Tetragonal MgZr2Sn from first principles

The starting structure is a calculated one from the Alexandria database (agm002344166).

Structure relaxed by r2SCAN in our DFT code. Also run on that structure: the hybrid HSE06 (our DFT code). Relaxed separately: PBEsol (our DFT code) and the machine-learned potential MACE-MPA-0.

Computing times, on virtual CPUs of a shared AMD EPYC server
Method | k-points | One run
r2SCAN (our DFT code) | 12×12×12 | 49 s on 1 CPU
r2SCAN (VASP) | 12×12×12 | not given
PBEsol (our DFT code) | 12×12×12 | 31 s on 1 CPU
MS1 (VASP) | 12×12×12 | not given
r2SCAN+D3(BJ)-ATM+SOC (our DFT code) | 12×12×12 | 93 s on 1 CPU
HSE06 (our DFT code) | 11×11×11 | 30 s on 12 CPUs
MACE-MPA-0 | n/a | under 1 s on 1 CPU
One run is the wall time to compute the 4-atom cell from scratch, at fixed geometry with those k-points, plus any analysis of its bands, orbitals and charges, which differs between methods.

The Fermi velocity is from interpolated bands, which at times puts it 10 to 20% too low. HSE06 tends to make a metal's bands too wide and its moments too large, so a GGA is often nearer to measurement. The density of states is a broadened average over interpolated bands, and can be 20% or more from the value at the Fermi level itself.

Property | Method and value
Formation energy (eV/atom) | r2SCAN gives −0.368, PBEsol gives −0.370, MACE-MPA-0 gives −0.323
Volume per atom (Å³) | r2SCAN gives 21.67, PBEsol gives 21.03, MACE-MPA-0 gives 21.67
Bulk modulus (GPa) | PBEsol gives 95, MACE-MPA-0 gives 96
Density of states at E_F (states/eV per atom) | r2SCAN gives 0.56, HSE06 gives 0.46, PBEsol gives 0.60
Shear modulus (GPa) | PBEsol gives 51, MACE-MPA-0 gives 44
Debye temperature from elasticity (K) | PBEsol gives 339, MACE-MPA-0 gives 317
Highest phonon at Γ (cm⁻¹) | PBEsol gives 281, MACE-MPA-0 gives 263
Mean Fermi velocity (10⁵ m/s) | r2SCAN gives 4.5, HSE06 gives 5.6, PBEsol gives 4.2

It has no band gap in r2SCAN, and the states at the Fermi level are mainly Zr d. It has none in HSE06 either.

At 0 K, PBEsol finds no imaginary vibration at the zone centre.

Tetragonal, I4/mmm (No. 139), with a = 4.363 Å, c = 9.109 Å
Mg 2a (0, 0, 0)
Zr 4d (0, 1/2, 1/4)
Sn 2b (0, 0, 1/2)